Relaxed structures from a DFT study of Ta on As's site in As2Se3 (C2/m)

They can include metastable forms and reference structures, such as a clean host or a free molecule. Learned potentials proposed many of the starting structures, and made any amorphous part.

A periodic cell (As19Se30Ta), relaxed in HSE06:
50
Lattice="-0.8078 0 9.4708 6.8407 -9.333 0.0162 6.8407 9.333 0.0162" pbc="T T T"
Se 5.059 -1.777 0.13
Se 5.064 1.822 0.139
Se 4.966 5.585 0.234
Se 5.038 -5.585 0.305
Se 11.829 -0.076 0.323
As 9.497 -3.662 1.192
As 2.791 -1.919 1.214
As 9.641 0.112 1.531
As 2.803 1.95 1.468
As 9.665 3.526 1.488
Se 6.992 3.747 2.737
Se 7.291 -7.459 2.752
Se 7.065 -3.721 2.764
Se 6.976 0.003 2.753
Se 7.214 7.452 2.792
Se 10.44 1.827 3.064
Se 3.599 0.012 3.244
Se 3.498 3.749 3.198
Se 10.254 -1.809 3.269
Se 3.507 -3.775 3.369
As 8.01 -1.851 4.083
As 1.397 -0.011 4.126
As 8.075 5.576 4.138
As 8.132 -5.561 4.151
As 7.369 1.89 4.255
As 5.006 1.91 5.172
As 4.686 -1.973 5.284
As 4.718 -5.622 5.419
As 4.811 5.647 5.376
As 11.588 0.004 5.459
Se 9.419 -3.735 6.23
Se 2.516 -1.83 6.314
Se 9.366 0.031 6.406
Se 9.366 3.695 6.43
Se 2.342 1.76 6.501
Se 5.758 -3.769 6.633
Se 5.561 0.014 6.711
Se 5.793 3.767 6.663
Se 5.764 7.5 6.725
Se 5.742 -7.485 6.759
Ta 3.213 0.101 8.026
As 3.324 3.749 8.147
As 3.303 -3.86 8.219
As 10.092 -1.793 8.185
As 10.166 1.832 8.203
Se 7.834 -1.942 9.121
Se 7.906 5.678 9.202
Se 7.893 -5.62 9.281
Se 1.082 -0.054 9.312
Se 7.907 1.914 9.276

A periodic cell (As19Se30Ta, charge -1, net moment 1 μB), relaxed in HSE06:
50
Lattice="-0.8078 0 9.4708 6.8407 -9.333 0.0162 6.8407 9.333 0.0162" pbc="T T T"
Se 5.08 -1.771 0.138
Se 5.013 1.834 0.194
Se 5.014 -5.572 0.313
Se 11.81 -0.061 0.323
Se 4.955 5.595 0.259
As 9.503 -3.685 1.226
As 2.79 -1.877 1.191
As 9.62 0.115 1.505
As 2.775 1.887 1.469
As 9.656 3.557 1.488
Se 6.968 0.021 2.731
Se 6.986 3.78 2.736
Se 7.247 -7.485 2.815
Se 7.067 -3.734 2.774
Se 7.239 7.458 2.807
Se 10.401 1.846 3.049
Se 3.612 0.031 3.245
Se 3.543 3.774 3.247
Se 3.508 -3.805 3.348
Se 10.225 -1.791 3.277
As 7.978 -1.841 4.083
As 1.406 -0.001 4.147
As 8.165 -5.57 4.161
As 7.342 1.908 4.24
As 8.088 5.581 4.155
As 4.821 -1.991 5.236
As 4.987 1.922 5.152
As 4.725 -5.648 5.407
As 4.774 5.625 5.359
As 11.566 -0.002 5.465
Se 9.398 -3.712 6.248
Se 2.624 -1.817 6.277
Se 9.346 0.035 6.411
Se 9.374 3.709 6.423
Se 2.341 1.785 6.502
Se 5.803 -3.802 6.609
Se 5.581 -0.002 6.68
Se 5.771 3.763 6.66
Se 5.751 7.499 6.714
Se 5.731 -7.503 6.772
Ta 3.259 0.062 7.975
As 3.329 -3.839 8.207
As 10.095 -1.846 8.195
As 10.139 1.813 8.192
As 3.298 3.684 8.17
Se 7.839 -1.964 9.14
Se 7.923 5.728 9.153
Se 7.886 -5.633 9.299
Se 1.087 0.003 9.344
Se 7.893 1.9 9.261

A periodic cell (As19Se30Ta, charge -2), relaxed in HSE06:
50
Lattice="-0.8078 0 9.4708 6.8407 -9.333 0.0162 6.8407 9.333 0.0162" pbc="T T T"
Se 4.955 1.773 0.131
Se 5.036 -1.787 0.164
Se 4.951 5.555 0.284
Se 5.011 -5.542 0.383
Se 11.814 -0.048 0.394
As 2.724 -1.84 1.089
As 2.686 1.846 1.077
As 9.503 -3.933 1.24
As 9.537 -0.069 1.39
As 9.592 3.851 1.452
Se 7.026 7.44 2.636
Se 6.966 -7.424 2.679
Se 7.047 -0.013 2.739
Se 7.047 3.739 2.678
Se 6.994 -3.755 2.762
Se 3.314 0.005 3.029
Se 3.395 3.706 3.04
Se 3.419 -3.68 3.203
Se 10.224 -1.891 3.249
Se 10.228 1.887 3.288
As 1.143 0 3.918
As 8.014 -5.642 3.984
As 8.005 5.644 3.994
As 8.015 -1.899 4.09
As 7.989 1.883 4.051
As 4.768 0.94 5.323
As 11.668 0.04 5.448
As 4.891 -5.616 5.516
As 4.909 5.745 5.451
As 4.795 -1.575 5.906
Se 2.463 -1.907 6.229
Se 2.678 1.781 6.232
Se 9.471 -3.684 6.28
Se 9.428 0.052 6.376
Se 9.467 3.701 6.384
Se 5.82 -7.518 6.77
Se 5.755 3.973 6.786
Se 5.785 7.6 6.787
Se 5.798 -3.989 6.992
Se 6.098 0.808 7.282
Ta 3.663 -0.1 7.683
As 3.577 3.812 8.026
As 3.41 -3.894 8.149
As 10.068 -1.824 8.159
As 10.166 1.824 8.325
Se 1.256 -0.052 8.924
Se 7.803 -5.605 9.122
Se 7.829 -1.784 9.146
Se 7.849 5.549 9.19
Se 7.955 1.907 9.35

A periodic cell (As19Se30Ta, charge -4), relaxed in HSE06:
50
Lattice="-0.8078 0 9.4708 6.8407 -9.333 0.0162 6.8407 9.333 0.0162" pbc="T T T"
Se 5.113 -1.911 0.108
Se 5.015 1.692 0.111
Se 5.034 -5.664 0.245
Se 11.75 -0.101 0.256
Se 4.851 5.661 0.285
As 9.421 -3.805 1.139
As 2.847 -1.968 1.143
As 2.855 1.602 1.332
As 9.68 3.732 1.473
As 9.548 0.191 1.598
Se 7.125 3.876 2.729
Se 7.244 -7.636 2.812
Se 7.062 0.125 2.845
Se 7.016 -3.83 2.862
Se 7.25 7.472 2.867
Se 10.533 1.818 3.035
Se 3.687 0.013 3.138
Se 3.532 3.719 3.102
Se 3.612 -3.782 3.25
Se 10.134 -1.879 3.235
As 8.211 -5.673 4.086
As 1.479 -0.047 4.106
As 7.969 -1.924 4.17
As 7.678 2.028 4.226
As 8.262 5.653 4.187
As 5.382 2.205 5.21
As 4.611 5.703 5.243
As 4.826 -5.762 5.449
As 11.378 -0.05 5.371
As 4.879 -1.188 5.914
Se 9.247 -3.822 6.209
Se 9.183 0.001 6.319
Se 9.384 3.67 6.337
Se 2.506 1.738 6.421
Se 2.171 -1.969 6.509
Se 5.883 4.108 6.587
Se 5.578 7.476 6.618
Se 5.663 -7.703 6.737
Se 5.74 -4.07 6.768
Se 6.023 0.661 6.952
Ta 3.602 -0.187 7.729
As 3.418 -3.86 7.974
As 3.163 3.492 8.01
As 9.973 -1.894 8.215
As 10.1 1.787 8.275
Se 7.86 -5.716 9.138
Se 7.732 -1.989 9.124
Se 1.253 -0.139 9.135
Se 7.857 1.93 9.335
Se 7.919 5.563 9.272

A periodic cell (As19Se30Ta, charge -4), relaxed in HSE06:
50
Lattice="-0.8078 0 9.4708 6.8407 -9.333 0.0162 6.8407 9.333 0.0162" pbc="T T T"
Se 5.091 -5.607 0.154
Se 5.025 -1.735 0.153
Se 5.026 5.618 0.183
Se 11.913 -0.109 0.251
As 2.843 -1.938 1.207
As 9.735 3.562 1.429
As 9.672 -3.445 1.487
As 9.865 0.069 1.613
As 2.742 2.015 1.664
Se 7.191 3.729 2.56
Se 7.311 -7.283 2.671
Se 7.009 0.032 2.704
Se 7.062 -3.596 2.762
Se 10.542 -1.778 3.088
Se 10.615 1.855 3.072
Se 7.335 7.383 3.081
Se 3.7 -3.811 3.165
Se 3.838 3.679 3.206
Se 3.709 -0.076 3.368
As 8.352 5.453 4.098
As 7.672 -5.54 4.248
As 7.201 1.962 4.17
As 7.523 -1.771 4.319
As 1.675 -0.32 4.559
As 4.792 2.148 4.873
As 5.284 -5.683 5.096
As 5.167 -1.923 5.23
As 4.45 5.728 5.319
As 11.318 0.016 5.391
Se 9.146 -3.687 6.338
Se 5.739 3.97 6.349
Se 2.341 -1.812 6.385
Se 5.774 -7.607 6.55
Se 9.114 0.056 6.453
Se 2.302 1.742 6.501
Se 9.267 3.667 6.475
Se 5.563 7.577 6.637
Se 5.824 -3.895 6.675
Se 5.554 -0.129 6.763
Ta 3.204 0.059 8
As 3.242 -4.038 8.053
As 9.997 1.887 8.052
As 10.05 -1.81 8.217
As 3.306 3.715 8.268
Se 7.837 -1.967 9.337
Se 7.9 1.945 9.258
Se 7.902 5.612 9.283
Se 7.991 -5.713 9.413
Se 1.095 -0.047 9.372
Se 4.347 1.8 9.45

A periodic cell (As19Se30Ta, charge +2), relaxed in DD-RSH-CAM:
50
Lattice="-0.8078 0 9.4708 6.8407 -9.333 0.0162 6.8407 9.333 0.0162" pbc="T T T"
Se 5.092 -1.817 0.223
Se 5.094 1.818 0.217
Se 5.014 -5.64 0.297
Se 5.021 5.639 0.289
Se 11.838 0 0.351
As 9.545 -3.661 1.301
As 9.54 3.661 1.302
As 2.824 -1.949 1.368
As 9.541 0.001 1.363
As 2.824 1.949 1.366
Se 7.179 -7.462 2.715
Se 7.05 -3.759 2.677
Se 7.019 -0.003 2.67
Se 7.041 3.756 2.675
Se 7.175 7.46 2.714
Se 3.442 -3.717 3.246
Se 10.207 1.866 3.249
Se 10.213 -1.865 3.253
Se 3.499 -0.004 3.279
Se 3.448 3.711 3.251
As 7.949 -1.877 4.031
As 7.943 1.874 4.027
As 8.028 -5.598 4.104
As 1.257 -0.002 4.09
As 8.022 5.595 4.1
As 4.734 -1.922 5.338
As 4.733 1.919 5.334
As 4.823 -5.636 5.412
As 11.66 0.002 5.426
As 4.819 5.639 5.405
Se 9.43 -3.725 6.347
Se 9.438 0.002 6.332
Se 9.431 3.727 6.35
Se 2.558 -1.827 6.388
Se 2.558 1.824 6.385
Se 5.777 -3.748 6.695
Se 5.627 -0.003 6.747
Se 5.773 3.748 6.691
Se 5.783 -7.483 6.781
Se 5.782 7.485 6.776
As 3.348 -3.872 8.147
As 3.354 3.869 8.144
As 10.198 -1.804 8.181
Ta 3.362 -0.001 8.155
As 10.198 1.803 8.184
Se 7.925 -5.602 9.244
Se 7.881 -1.864 9.207
Se 1.164 -0.001 9.205
Se 7.879 1.856 9.207
Se 7.923 5.601 9.239

A periodic cell (As19Se30Ta, charge +1, net moment 1 μB), relaxed in DD-RSH-CAM:
50
Lattice="-0.8078 0 9.4708 6.8407 -9.333 0.0162 6.8407 9.333 0.0162" pbc="T T T"
Se 5.073 -1.828 0.216
Se 5.072 1.829 0.213
Se 5.001 -5.622 0.312
Se 5.007 5.622 0.307
Se 11.816 0 0.352
As 9.535 -3.689 1.316
As 9.529 3.69 1.318
As 2.798 -1.9 1.356
As 9.534 0.001 1.353
As 2.799 1.902 1.357
Se 7.18 -7.469 2.728
Se 7.045 -3.762 2.679
Se 7.008 -0.003 2.686
Se 7.039 3.76 2.678
Se 7.179 7.469 2.727
Se 10.204 -1.856 3.237
Se 10.2 1.856 3.232
Se 3.453 -3.751 3.257
Se 3.52 -0.002 3.269
Se 3.46 3.746 3.262
As 7.945 -1.878 4.037
As 7.941 1.876 4.033
As 8.047 -5.587 4.102
As 1.278 -0.001 4.092
As 8.043 5.584 4.101
As 4.794 -1.941 5.327
As 4.791 1.938 5.327
As 4.804 -5.634 5.403
As 11.637 0.001 5.433
As 4.801 5.634 5.397
Se 9.425 -3.716 6.341
Se 9.415 0.001 6.348
Se 9.426 3.716 6.343
Se 2.6 -1.825 6.351
Se 2.597 1.823 6.352
Se 5.785 -3.76 6.708
Se 5.661 -0.004 6.727
Se 5.783 3.758 6.704
Se 5.773 -7.486 6.767
Se 5.773 7.487 6.762
Ta 3.368 -0.003 8.085
As 3.363 -3.83 8.191
As 10.176 -1.825 8.178
As 10.174 1.824 8.18
As 3.367 3.828 8.188
Se 7.922 -5.63 9.246
Se 7.879 -1.885 9.201
Se 7.877 1.878 9.201
Se 7.918 5.629 9.243
Se 1.146 0 9.254

A periodic cell (As19Se30Ta), relaxed in DD-RSH-CAM:
50
Lattice="-0.8078 0 9.4708 6.8407 -9.333 0.0162 6.8407 9.333 0.0162" pbc="T T T"
Se 5.063 -1.783 0.139
Se 5.052 1.819 0.143
Se 4.972 5.589 0.232
Se 5.043 -5.596 0.299
Se 11.835 -0.061 0.319
As 9.499 -3.662 1.207
As 2.79 -1.921 1.244
As 9.632 0.114 1.523
As 2.789 1.945 1.465
As 9.658 3.537 1.486
Se 6.988 -0.001 2.733
Se 7.005 3.752 2.714
Se 7.286 -7.463 2.764
Se 7.078 -3.724 2.765
Se 7.225 7.454 2.793
Se 10.408 1.829 3.084
Se 3.508 3.747 3.206
Se 10.261 -1.815 3.27
Se 3.606 0.012 3.252
Se 3.507 -3.776 3.355
As 8.015 -1.853 4.095
As 1.4 -0.005 4.147
As 8.072 5.574 4.144
As 8.139 -5.566 4.166
As 7.366 1.89 4.241
As 4.993 1.907 5.152
As 4.682 -1.961 5.292
As 4.718 -5.618 5.41
As 11.585 0.001 5.445
As 4.799 5.651 5.362
Se 9.406 -3.734 6.238
Se 2.499 -1.838 6.314
Se 9.361 0.029 6.395
Se 9.358 3.699 6.42
Se 2.366 1.757 6.49
Se 5.752 -3.758 6.648
Se 5.552 0.02 6.71
Se 5.773 3.763 6.656
Se 5.759 7.492 6.733
Se 5.746 -7.484 6.754
Ta 3.231 0.081 8.024
As 3.325 3.753 8.134
As 3.312 -3.857 8.214
As 10.102 -1.791 8.182
As 10.181 1.834 8.191
Se 7.833 -1.931 9.134
Se 7.904 5.674 9.215
Se 7.893 -5.62 9.283
Se 1.086 -0.05 9.316
Se 7.915 1.906 9.276

A periodic cell (As19Se30Ta, charge -1, net moment 1 μB), relaxed in DD-RSH-CAM:
50
Lattice="-0.8078 0 9.4708 6.8407 -9.333 0.0162 6.8407 9.333 0.0162" pbc="T T T"
Se 5.086 -1.773 0.145
Se 5.011 1.827 0.177
Se 5.026 -5.581 0.307
Se 11.816 -0.062 0.314
Se 4.965 5.607 0.262
As 9.5 -3.681 1.236
As 2.786 -1.883 1.217
As 9.61 0.118 1.501
As 2.767 1.897 1.466
As 9.651 3.57 1.493
Se 6.978 0.016 2.714
Se 6.994 3.783 2.726
Se 7.246 -7.485 2.823
Se 7.066 -3.74 2.766
Se 7.244 7.462 2.81
Se 10.395 1.846 3.063
Se 3.548 3.772 3.246
Se 3.523 -3.799 3.345
Se 10.23 -1.803 3.279
Se 3.631 0.03 3.252
As 7.974 -1.847 4.087
As 8.164 -5.57 4.176
As 1.421 0.007 4.166
As 7.344 1.906 4.23
As 8.094 5.583 4.159
As 4.981 1.921 5.138
As 4.821 -1.982 5.244
As 4.718 -5.648 5.395
As 4.759 5.62 5.36
As 11.552 -0.008 5.45
Se 9.373 -3.713 6.245
Se 2.609 -1.82 6.278
Se 9.329 0.032 6.401
Se 9.361 3.709 6.415
Se 2.357 1.776 6.496
Se 5.801 -3.801 6.617
Se 5.577 0.009 6.686
Se 5.77 3.763 6.666
Se 5.747 7.492 6.714
Se 5.729 -7.505 6.761
Ta 3.265 0.044 7.978
As 3.337 -3.832 8.204
As 10.097 -1.84 8.181
As 10.151 1.819 8.19
As 3.306 3.705 8.165
Se 7.834 -1.951 9.151
Se 7.92 5.718 9.169
Se 7.876 -5.634 9.302
Se 1.098 -0.007 9.342
Se 7.89 1.9 9.266

A periodic cell (As19Se30Ta, charge -2), relaxed in DD-RSH-CAM:
50
Lattice="-0.8078 0 9.4708 6.8407 -9.333 0.0162 6.8407 9.333 0.0162" pbc="T T T"
Se 4.971 1.776 0.139
Se 5.04 -1.799 0.165
Se 4.957 5.569 0.278
Se 5.011 -5.554 0.369
Se 11.815 -0.041 0.383
As 2.711 -1.846 1.101
As 2.689 1.857 1.087
As 9.497 -3.897 1.245
As 9.531 -0.059 1.393
As 9.583 3.827 1.456
Se 7.028 7.439 2.629
Se 6.97 -7.425 2.666
Se 7.056 3.739 2.681
Se 6.998 -3.754 2.751
Se 7.056 -0.008 2.754
Se 3.305 0.013 3.032
Se 3.403 3.707 3.042
Se 3.429 -3.685 3.202
Se 10.235 -1.897 3.245
Se 10.242 1.886 3.285
As 1.127 0.002 3.93
As 8.018 -5.643 3.985
As 8.012 5.648 4.005
As 8.019 -1.904 4.096
As 7.996 1.889 4.072
As 4.761 0.946 5.331
As 11.661 0.038 5.445
As 4.92 5.723 5.443
As 4.88 -5.602 5.508
As 4.8 -1.58 5.917
Se 2.458 -1.905 6.227
Se 2.665 1.786 6.244
Se 9.471 -3.698 6.274
Se 9.409 0.043 6.356
Se 9.449 3.712 6.369
Se 5.807 -7.511 6.777
Se 5.77 3.957 6.785
Se 5.78 7.594 6.795
Se 5.801 -3.976 6.993
Se 6.108 0.788 7.293
Ta 3.66 -0.098 7.692
As 3.555 3.805 8.021
As 3.396 -3.882 8.15
As 10.087 -1.828 8.155
As 10.166 1.83 8.298
Se 1.25 -0.052 8.926
Se 7.829 -5.593 9.096
Se 7.83 -1.796 9.153
Se 7.85 5.544 9.185
Se 7.942 1.904 9.35

A periodic cell (As19Se30Ta, charge -4), relaxed in DD-RSH-CAM:
50
Lattice="-0.8078 0 9.4708 6.8407 -9.333 0.0162 6.8407 9.333 0.0162" pbc="T T T"
Se 5.111 -1.901 0.127
Se 5.023 1.696 0.106
Se 5.044 -5.654 0.233
Se 11.772 -0.115 0.245
Se 4.858 5.624 0.259
As 9.416 -3.801 1.174
As 2.851 -1.942 1.2
As 2.839 1.626 1.319
As 9.649 3.728 1.465
As 9.567 0.182 1.575
Se 7.137 3.856 2.71
Se 7.262 -7.631 2.804
Se 7.026 -3.826 2.833
Se 7.078 0.123 2.829
Se 7.256 7.477 2.874
Se 10.539 1.811 3.039
Se 3.536 3.716 3.111
Se 10.144 -1.888 3.228
Se 3.694 -0.01 3.16
Se 3.615 -3.777 3.257
As 8.203 -5.693 4.086
As 7.951 -1.917 4.149
As 1.493 -0.044 4.15
As 7.674 2.031 4.231
As 8.269 5.676 4.211
As 5.346 2.207 5.165
As 4.578 5.7 5.247
As 11.375 -0.047 5.345
As 4.82 -5.725 5.436
As 4.936 -1.234 5.925
Se 9.22 -3.823 6.233
Se 9.177 -0.001 6.33
Se 9.384 3.668 6.34
Se 2.519 1.733 6.413
Se 2.099 -1.945 6.523
Se 5.855 4.089 6.588
Se 5.557 7.467 6.624
Se 5.671 -7.696 6.7
Se 5.759 -4.057 6.784
Se 5.996 0.662 6.929
Ta 3.593 -0.19 7.709
As 3.412 -3.859 8.029
As 3.208 3.544 8.051
As 9.962 -1.889 8.183
As 10.127 1.786 8.245
Se 7.722 -1.992 9.149
Se 1.258 -0.142 9.137
Se 7.858 -5.734 9.151
Se 7.866 1.924 9.309
Se 7.931 5.556 9.273

A periodic cell (As19Se30Ta, charge -4), relaxed in DD-RSH-CAM:
50
Lattice="-0.8078 0 9.4708 6.8407 -9.333 0.0162 6.8407 9.333 0.0162" pbc="T T T"
Se 5.084 -5.611 0.143
Se 5.043 -1.744 0.149
Se 11.907 -0.089 0.232
Se 5.023 5.615 0.169
As 2.847 -1.948 1.234
As 9.701 3.589 1.424
As 9.653 -3.474 1.481
As 9.848 0.074 1.632
As 2.75 2.001 1.658
Se 7.18 3.742 2.566
Se 7.318 -7.327 2.706
Se 7.026 0.033 2.713
Se 7.077 -3.614 2.772
Se 10.562 -1.793 3.089
Se 10.6 1.865 3.1
Se 7.356 7.414 3.066
Se 3.709 -3.802 3.171
Se 3.832 3.684 3.212
Se 3.737 -0.064 3.359
As 8.351 5.483 4.114
As 7.232 1.973 4.176
As 7.694 -5.564 4.262
As 7.578 -1.784 4.321
As 1.693 -0.272 4.557
As 4.788 2.13 4.877
As 5.266 -5.698 5.101
As 5.178 -1.915 5.227
As 4.436 5.703 5.297
As 11.291 0.013 5.353
Se 9.119 -3.698 6.339
Se 2.345 -1.809 6.376
Se 9.095 0.048 6.442
Se 5.724 3.961 6.372
Se 5.764 -7.62 6.542
Se 2.301 1.744 6.487
Se 9.265 3.677 6.457
Se 5.54 7.565 6.613
Se 5.809 -3.891 6.677
Se 5.556 -0.098 6.742
As 3.27 -4.029 8.014
Ta 3.211 0.048 8.007
As 10.015 1.884 8.068
As 10.042 -1.807 8.201
As 3.3 3.722 8.259
Se 7.893 1.943 9.268
Se 7.903 5.612 9.31
Se 7.969 -5.704 9.416
Se 7.83 -1.962 9.351
Se 1.105 -0.045 9.384
Se 4.34 1.801 9.46
